Relaxed structures: AlBN2

In AlBN2, every Al atom was replaced by Sc, In or Sb. Each began in the structure of AlBN2, and the atoms and the lattice relaxed within its symmetry.

AlBN2 (Pmm2), unstable to distortion according to a learned potential, relaxed in rev-vdW-DF2 (VASP):
{"group": "Pmm2", "cell": {"a": 2.766, "b": 6.232, "c": 5.016}, "sites": [["Al", "1b", 0, 0.5, 0.3002], ["Al", "1c", 0.5, 0, 0.5412], ["B", "1a", 0, 0, 0.0381], ["B", "1d", 0.5, 0.5, 0.808], ["N", "1a", 0, 0, 0.3255], ["N", "1b", 0, 0.5, 0.6631], ["N", "1c", 0.5, 0, 0.9002], ["N", "1d", 0.5, 0.5, 0.0903]]}

ScBN2 (Pmm2), unstable to distortion according to a learned potential, relaxed in rev-vdW-DF2 (VASP):
{"group": "Pmm2", "cell": {"a": 2.769, "b": 5.119, "c": 5.761}, "sites": [["B", "1a", 0, 0, 0.0485], ["B", "1d", 0.5, 0.5, 0.8068], ["N", "1a", 0, 0, 0.3094], ["N", "1b", 0, 0.5, 0.6697], ["N", "1c", 0.5, 0, 0.9274], ["N", "1d", 0.5, 0.5, 0.053], ["Sc", "1b", 0, 0.5, 0.2841], ["Sc", "1c", 0.5, 0, 0.5677]]}

InBN2 (Pmm2), unstable to distortion according to a learned potential, relaxed in rev-vdW-DF2 (VASP):
{"group": "Pmm2", "cell": {"a": 2.864, "b": 6.293, "c": 5.565}, "sites": [["B", "1a", 0, 0, 0.0683], ["B", "1d", 0.5, 0.5, 0.7794], ["In", "1b", 0, 0.5, 0.2792], ["In", "1c", 0.5, 0, 0.5839], ["N", "1a", 0, 0, 0.3239], ["N", "1b", 0, 0.5, 0.6528], ["N", "1c", 0.5, 0, 0.9511], ["N", "1d", 0.5, 0.5, 0.028]]}

SbBN2 (Cmm2), held on the lattice of AlBN2, relaxed in rev-vdW-DF2 (VASP):
{"group": "Cmm2", "cell": {"a": 2.766, "b": 6.232, "c": 5.016}, "sites": [["B", "2a", 0, 0, 0.9092], ["N", "2a", 0, 0, 0.1737], ["N", "2b", 0, 0.5, 0.8169], ["Sb", "2b", 0, 0.5, 0.4336]]}
